Sr2Cu2BiSb (C2/m)

This crystal was modelled from SrCuBi (P63/mmc) by replacing 50% of the Bi by Sb in an ordered pattern.

The DFT code relaxed the cell in r2SCAN, with the DFT code's soft PAW datasets, plane waves to 500 eV, Gaussian smearing of 0.1 eV. A copy was also relaxed with the hybrid HSE06, PBEsol and the machine-learned potential PET-OMat-S.

Computing times, on virtual CPUs of a shared AMD EPYC server
Method | k-points | One run
r2SCAN | 7×7×7 | 3.3 min on 2 CPUs
PBEsol | 7×7×7 | 2.3 min on 2 CPUs
HSE06 | 7×7×7 | 1.8 min on 16 CPUs
HSEsol | 7×7×7 | 88 s on 16 CPUs
PET-OMat-S | n/a | under 1 s on 1 CPU
One run is the wall time to compute the 12-atom cell from scratch, at fixed geometry with those k-points, plus any analysis of its bands, orbitals and charges, which differs between methods.

Spin-orbit coupling is left out of the properties listed below, though the crystal holds Bi and Sb. The density of states is a broadened average over interpolated bands, and can be 20% or more from the value at the Fermi level itself.

Property | Method and value
Band gap (eV) | r2SCAN gives 0.06, HSE06 gives 0.40, PBEsol gives 0.00
Formation energy (eV/atom) | r2SCAN gives −0.739, HSE06 gives −0.771, PBEsol gives −0.621, PET-OMat-S gives −0.591
Volume per atom (Å³) | r2SCAN gives 26.88, HSE06 gives 27.14, PBEsol gives 25.93, PET-OMat-S gives 27.30
Bulk modulus (GPa) | r2SCAN gives 50, PBEsol gives 50, PET-OMat-S gives 44
Density of states within 0.4 eV of E_F (states/eV per atom) | PBEsol gives 0.26
Shear modulus (GPa) | r2SCAN gives 35, PBEsol gives 33, PET-OMat-S gives 29

r2SCAN+D3(BJ)-ATM in a DFT program has no result, as its electronic state failed the program's own checks.

At 0 K, PBEsol finds no imaginary vibration at the zone centre.

Monoclinic, C2/m (No. 12), with a = 19.519 Å, b = 4.567 Å, c = 7.918 Å, β = 113.9°
Cu 4i (0.1245, 0, 0.450), 4i (0.3746, 0, 0.033)
Sr 2a (0, 0, 0), 2d (0, 1/2, 1/2), 4i (0.2495, 0, 0.253)
Sb 4i (0.6247, 0, 0.293)
Bi 4i (0.1254, 0, 0.791)